Crystal record: Zr3Ru2Pt (P4/mmm)

This crystal was derived from Sc3Ru2Pt (P4/mmm) by replacing Sc by Zr.

r2SCAN: meta-GGA DFT (VASP), gave the structure
PBEsol: plane-wave DFT (GPAW), relaxed for itself
MACE-MPA-0: machine-learned potential, relaxed for itself

Computing times, on virtual CPUs of a shared Intel Xeon server
Method | k-points | One run
r2SCAN (VASP) | 11×11×4 | not given
r2SCAN (GPAW) | 11×11×4 | 1.9 min on 8 CPUs
PBEsol (GPAW) | 11×11×4 | 2.2 min on 2 CPUs
OFR2 (VASP) | 11×11×4 | not given
MACE-MPA-0 | n/a | under 1 s on 1 CPU
PBEsol+DMFT (w2dynamics) | 12×12×4 | not given
One run is the wall time to compute the 6-atom cell from scratch, at fixed geometry with those k-points, plus any analysis of its bands, orbitals and charges, which differs between methods. DMFT's k-points and times are for primitive cells, which can have fewer atoms, and one run covers its bands and all the iterations of its loop.

The density of states is a broadened average over interpolated bands, and can be 20% or more from the value at the Fermi level itself.

data_Zr3Ru2Pt
_symmetry_space_group_name_H-M 'P4/mmm'
_symmetry_Int_Tables_number 123
_cell_length_a 3.249
_cell_length_b 3.249
_cell_length_c 10.108
_cell_angle_alpha 90
_cell_angle_beta 90
_cell_angle_gamma 90
loop_
_atom_site_label
_atom_site_fract_x
_atom_site_fract_y
_atom_site_fract_z
Zr1 0 0 0
Zr2 0 0 0.3256
Ru1 0.5 0.5 0.1633
Pt1 0.5 0.5 0.5

Method | Formation energy (eV/atom) | Volume per atom (Å³) | Bulk modulus (GPa) | Density of states at E_F (states/eV per atom)
r2SCAN | −0.801 | 17.78 | n/a | 0.60
PBEsol | −0.713 | 17.29 | n/a | 0.64
MACE-MPA-0 | −0.715 | 18.17 | 176 | n/a

It has no band gap in r2SCAN, and the states at the Fermi level are mainly Zr d and Ru d. With 15×15×5 k-points in place of 11×11×4, r2SCAN gives a density of states at E_F of 0.65 states/eV per atom. Dynamical mean-field theory (PBEsol+DMFT in w2dynamics; U = 4.7 eV and J = 0.62 eV on Ru d) describes the paramagnet at 600 K. Such results depend on U and J. The paramagnet is a Fermi liquid. It has a mass enhancement of 1.0 and no large unscreened d moment.

At 0 K, MACE-MPA-0 finds no imaginary vibration in a supercell of 24 atoms.